Relaxed structures: MoOSe

The amount of In in MoOSe was varied, by putting it in place of one Mo atom in cells of 24 and 12 atoms. In each cell the atoms and the lattice relaxed.

In substituting for Mo in MoOSe (P213), 12.5% In, relaxed in PBEsol:
{"group": "R3", "cell": {"a": 7.987, "c": 19.358}, "sites": [["In", "3a", 0, 0, 0.0314], ["Mo", "3a", 0, 0, 0.5259], ["Mo", "9b", 0.0412, 0.4636, 0.9877], ["Mo", "9b", 0.0446, 0.4489, 0.4894], ["O", "3a", 0, 0, 0.3288], ["O", "3a", 0, 0, 0.8215], ["O", "9b", 0.061, 0.3579, 0.728], ["O", "9b", 0.0922, 0.4088, 0.2262], ["Se", "3a", 0, 0, 0.1654], ["Se", "3a", 0, 0, 0.6582], ["Se", "9b", 0.041, 0.5964, 0.6111], ["Se", "9b", 0.0463, 0.7626, 0.447]]}

In substituting for Mo in MoOSe (P213), 25% In, relaxed in PBEsol:
{"group": "R3", "cell": {"a": 8.15, "c": 9.664}, "sites": [["In", "3a", 0, 0, 0.0546], ["Mo", "9b", 0.1258, 0.7447, 0.3104], ["O", "3a", 0, 0, 0.654], ["O", "9b", 0.0305, 0.7294, 0.1222], ["Se", "3a", 0, 0, 0.3212], ["Se", "9b", 0.0969, 0.3709, 0.5574]]}
